Relaxed structures: PbLaAgSeTe2

In PbLaAgSeTe2, every Ag atom was replaced by Na or Au. Each began in the structure of PbLaAgSeTe2, and the atoms and the lattice relaxed within its symmetry.

PbLaAgSeTe2 (Cmcm), relaxed in LDA (CP2K):
{"group": "Cmcm", "cell": {"a": 4.333, "b": 14.404, "c": 10.858}, "sites": [["Ag", "4c", 0, 0.479, 0.75], ["La", "4a", 0, 0, 0], ["Pb", "4c", 0, 0.2547, 0.25], ["Se", "4c", 0, 0.0866, 0.75], ["Te", "8f", 0, 0.3455, 0.5656]]}

PbLaNaSeTe2 (Cmcm), unstable to distortion according to a learned potential, relaxed in PBEsol (our DFT code):
{"group": "Cmcm", "cell": {"a": 4.639, "b": 14.263, "c": 10.939}, "sites": [["La", "4a", 0, 0, 0], ["Na", "4c", 0, 0.4945, 0.75], ["Pb", "4c", 0, 0.2531, 0.25], ["Se", "4c", 0, 0.0953, 0.75], ["Te", "8f", 0, 0.3503, 0.5566]]}

PbLaNaSeTe2 (Cmcm), unstable to distortion according to a learned potential, relaxed in LDA (CP2K):
{"group": "Cmcm", "cell": {"a": 4.564, "b": 14.139, "c": 10.942}, "sites": [["La", "4a", 0, 0, 0], ["Na", "4c", 0, 0.4921, 0.75], ["Pb", "4c", 0, 0.2534, 0.25], ["Se", "4c", 0, 0.0948, 0.75], ["Te", "8f", 0, 0.3489, 0.5589]]}

PbLaAuSeTe2 (Cmcm), unstable to distortion according to a learned potential, relaxed in PBEsol (our DFT code):
{"group": "Cmcm", "cell": {"a": 4.311, "b": 14.6, "c": 10.846}, "sites": [["Au", "4c", 0, 0.4743, 0.75], ["La", "4a", 0, 0, 0], ["Pb", "4c", 0, 0.2552, 0.25], ["Se", "4c", 0, 0.0842, 0.75], ["Te", "8f", 0, 0.3447, 0.5653]]}

PbLaAuSeTe2 (Cmcm), held on the lattice of PbLaAgSeTe2, relaxed in HSE06 (our DFT code):
{"group": "Cmcm", "cell": {"a": 4.451, "b": 14.617, "c": 11.125}, "sites": [["Au", "4c", 0, 0.4755, 0.75], ["La", "4a", 0, 0, 0], ["Pb", "4c", 0, 0.2554, 0.25], ["Se", "4c", 0, 0.0838, 0.75], ["Te", "8f", 0, 0.3472, 0.5673]]}

PbLaAuSeTe2 (Cmcm), held on the lattice of PbLaAgSeTe2, relaxed in PBEsol (our DFT code):
{"group": "Cmcm", "cell": {"a": 4.371, "b": 14.463, "c": 10.932}, "sites": [["Au", "4c", 0, 0.4752, 0.75], ["La", "4a", 0, 0, 0], ["Pb", "4c", 0, 0.2552, 0.25], ["Se", "4c", 0, 0.0841, 0.75], ["Te", "8f", 0, 0.3451, 0.566]]}

PbLaAuSeTe2 (Cmcm), held on the lattice of PbLaAgSeTe2, relaxed in r2SCAN (our DFT code):
{"group": "Cmcm", "cell": {"a": 4.457, "b": 14.657, "c": 11.178}, "sites": [["Au", "4c", 0, 0.4752, 0.75], ["La", "4a", 0, 0, 0], ["Pb", "4c", 0, 0.2555, 0.25], ["Se", "4c", 0, 0.0838, 0.75], ["Te", "8f", 0, 0.3475, 0.5679]]}
